Relaxed structures: Ta2Sn

Films of Ta2Sn were cut with (001), (100), (110) or (101) faces. Each has the bulk's composition, and bare surfaces. Indices refer to the conventional cell of the ordered crystal (I4/mmm). On the tetragonal axes of the simpler crystal in which Sn and Ta aren't told apart, (001) is of the type {001}, (100) is of the type {100}, (110) is of the type {110} and (101) is of the type {301}. The in-plane lattice was held at the bulk's, and all atoms relaxed.

The (001) surface of Ta2Sn (I4/mmm), 9.0 Å film, relaxed in r2SCAN:
6
Lattice="3.5418 0 0 0 3.5418 0 0 0 20.6607" pbc="T T F"
Ta 0 0 6.764
Sn 1.771 1.771 8.089
Ta 0 0 9.531
Ta 1.771 1.771 11.13
Sn 0 0 12.572
Ta 1.771 1.771 13.897

The (001) surface of Ta2Sn (I4/mmm), 9.0 Å film, relaxed in PBEsol:
6
Lattice="3.5166 0 0 0 3.5166 0 0 0 20.6607" pbc="T T F"
Ta 0 0 6.768
Sn 1.758 1.758 8.094
Ta 0 0 9.544
Ta 1.758 1.758 11.116
Sn 0 0 12.567
Ta 1.758 1.758 13.892

The (100) surface of Ta2Sn (I4/mmm), 8.8 Å film, relaxed in r2SCAN:
15
Lattice="3.5418 0 0 0 9.0703 0 0 0 20.0357" pbc="T T F"
Sn 1.771 4.535 6.324
Ta 1.771 1.665 6.621
Ta 1.771 7.406 6.621
Sn 0 0 8.191
Ta 0 2.919 8.232
Ta 0 6.152 8.232
Ta 1.771 1.479 10.018
Sn 1.771 4.535 10.018
Ta 1.771 7.591 10.018
Sn 0 0 11.844
Ta 0 2.919 11.804
Ta 0 6.152 11.804
Ta 1.771 1.665 13.415
Ta 1.771 7.406 13.415
Sn 1.771 4.535 13.712

The (100) surface of Ta2Sn (I4/mmm), 8.8 Å film, relaxed in PBEsol:
15
Lattice="3.5166 0 0 0 9.0481 0 0 0 20.0357" pbc="T T F"
Sn 1.758 4.524 6.342
Ta 1.758 1.663 6.646
Ta 1.758 7.385 6.646
Sn 0 0 8.199
Ta 0 2.912 8.248
Ta 0 6.137 8.248
Ta 1.758 1.47 10.018
Sn 1.758 4.524 10.018
Ta 1.758 7.578 10.018
Sn 0 0 11.837
Ta 0 2.912 11.788
Ta 0 6.137 11.788
Ta 1.758 1.663 13.39
Ta 1.758 7.385 13.39
Sn 1.758 4.524 13.693

The (110) surface of Ta2Sn (I4/mmm), 10.0 Å film, relaxed in r2SCAN:
12
Lattice="5.1807 -0.0068 0 -2.4155 4.3879 0 0 0 20.4625" pbc="T T F"
Sn -1.208 2.194 6.12
Ta 1.358 0.748 6.615
Ta 1.407 3.633 6.615
Ta 2.612 1.438 8.949
Ta 0.153 2.943 8.949
Sn 0 0 9.015
Sn -1.208 2.194 11.448
Ta 1.361 0.749 11.514
Ta 1.404 3.632 11.514
Ta 2.615 1.439 13.848
Ta 0.15 2.942 13.848
Sn 0 0 14.342

The (110) surface of Ta2Sn (I4/mmm), 10.0 Å film, relaxed in PBEsol:
12
Lattice="5.1624 0.0034 0 -2.3983 4.3567 0 0 0 20.4625" pbc="T T F"
Sn -1.199 2.178 6.146
Ta 1.359 0.748 6.647
Ta 1.405 3.612 6.647
Sn 0 0 9.025
Ta 2.603 1.433 8.96
Ta 0.161 2.927 8.96
Sn -1.199 2.178 11.437
Ta 1.36 0.749 11.502
Ta 1.404 3.611 11.502
Ta 2.604 1.433 13.816
Ta 0.16 2.927 13.816
Sn 0 0 14.317

The (101) surface of Ta2Sn (I4/mmm), 9.8 Å film, relaxed in r2SCAN:
9
Lattice="3.5418 0 0 -1.7709 4.8687 0 0 0 21.695" pbc="T T F"
Ta 1.771 0.828 6.718
Sn 1.771 3.536 7.428
Ta 0 1.448 8.631
Ta 0 4.378 9.773
Sn 1.771 2.306 10.847
Ta 0 0.234 11.922
Ta 0 3.164 13.064
Sn 1.771 1.076 14.267
Ta 1.771 3.785 14.977

The (101) surface of Ta2Sn (I4/mmm), 9.8 Å film, relaxed in PBEsol:
9
Lattice="3.5166 0 0 -1.7583 4.8537 0 0 0 21.695" pbc="T T F"
Ta 1.758 0.802 6.745
Sn 1.758 3.507 7.448
Ta 0 1.43 8.645
Ta 0 4.364 9.777
Sn 1.758 2.299 10.847
Ta 0 0.234 11.918
Ta 0 3.168 13.05
Sn 1.758 1.091 14.247
Ta 1.758 3.796 14.95

The (101) surface of Ta2Sn (I4/mmm), 9.8 Å film, relaxed in r2SCAN+SOC:
9
Lattice="3.5426 0 0 -1.7713 4.864 0 0 0 21.695" pbc="T T F"
Ta 1.771 0.821 6.722
Sn 1.771 3.531 7.427
Ta 0 1.455 8.637
Ta 0 4.376 9.771
Sn 1.771 2.304 10.847
Ta 0 0.232 11.924
Ta 0 3.153 13.058
Sn 1.771 1.076 14.268
Ta 1.771 3.787 14.973
